Crystal record: YScAl2P4 (R-3m)

This crystal was modelled from YScIn2N4 (R3m; itself made from ScN by substitution) by rearranging the Sc and Y atoms into a pattern of space group R-3m, then replacing In by Al, then replacing N by P.

Method
We optimised the atoms and lattice with plane-wave PBEsol in VASP, keeping the symmetry. For comparison we relaxed it with the machine-learned potential PET-OMAD-S.

Computing times, on virtual CPUs of a shared server
Method | k-points | One run
PBEsol (VASP) | 5×5×5 | 3.1 min on 4 CPUs
PET-OMAD-S | n/a | under 1 s on 1 CPU
One run is the wall time to compute the 16-atom cell from scratch, at fixed geometry with those k-points, plus any analysis of its bands, orbitals and charges, which differs between methods.

A machine-learned potential finds that this structure, once disturbed, distorts and gains at least 42 meV per atom. The density of states is a broadened average over interpolated bands, and can be 20% or more from the value at the Fermi level itself. The formation energy's elemental references include orthorhombic P.

Structure
{"space_group": "R-3m (No. 166, hexagonal axes)", "abc_angstrom": [3.693, 3.693, 72.937], "angles": [90, 90, 120], "sites": [["P", "6c", 0, 0, 0.3715], ["P", "6c", 0, 0, 0.1282], ["P", "3b", 0, 0, 0.5], ["P", "3a", 0, 0, 0], ["P", "6c", 0, 0, 0.2475], ["Sc", "6c", 0, 0, 0.4398], ["Y", "6c", 0, 0, 0.0624], ["Al", "6c", 0, 0, 0.1866], ["Al", "6c", 0, 0, 0.3132]]}

Properties
Property | PBEsol | PET-OMAD-S
Formation energy (eV/atom) | −0.915 | −0.931
Volume per atom (Å³) | 17.95 | 17.97
Bulk modulus (GPa) | n/a | 98
Density of states within 0.4 eV of E_F (states/eV per atom) | 0.24 | n/a

It has no band gap in PBEsol.

Stability
At 0 K, PET-OMAD-S finds no imaginary vibration in a supercell of 64 atoms.